Relaxed structures: VB2

In VB2, a fraction x of the V atoms was replaced by W. Every composition used one cell of 12 atoms with 4 of these sites, and the atoms and the lattice relaxed.

V3WB8 (P6/mmm), relaxed in PBEsol:
{"group": "P6/mmm", "cell": {"a": 6.011, "c": 3.045}, "sites": [["B", "2d", "1/3", "2/3", 0.5], ["B", "6m", 0.1692, 0.3384, 0.5], ["V", "3f", 0, 0.5, 0], ["W", "1a", 0, 0, 0]]}

VWB4 (Pmmm), relaxed in r2SCAN:
{"group": "Pmmm", "cell": {"a": 3.028, "b": 3.127, "c": 5.245}, "sites": [["B", "2r", 0, 0.5, 0.3283], ["B", "2t", 0.5, 0.5, 0.1625], ["V", "1a", 0, 0, 0], ["W", "1d", 0.5, 0, 0.5]]}

VWB4 (Pmmm), relaxed in PBEsol:
{"group": "Pmmm", "cell": {"a": 3.023, "b": 3.109, "c": 5.236}, "sites": [["B", "2r", 0, 0.5, 0.3282], ["B", "2t", 0.5, 0.5, 0.1624], ["V", "1a", 0, 0, 0], ["W", "1d", 0.5, 0, 0.5]]}

VW3B8 (P6/mmm), relaxed in PBEsol:
{"group": "P6/mmm", "cell": {"a": 6.064, "c": 3.182}, "sites": [["B", "2d", "1/3", "2/3", 0.5], ["B", "6m", 0.1646, 0.3292, 0.5], ["V", "1a", 0, 0, 0], ["W", "3f", 0, 0.5, 0]]}
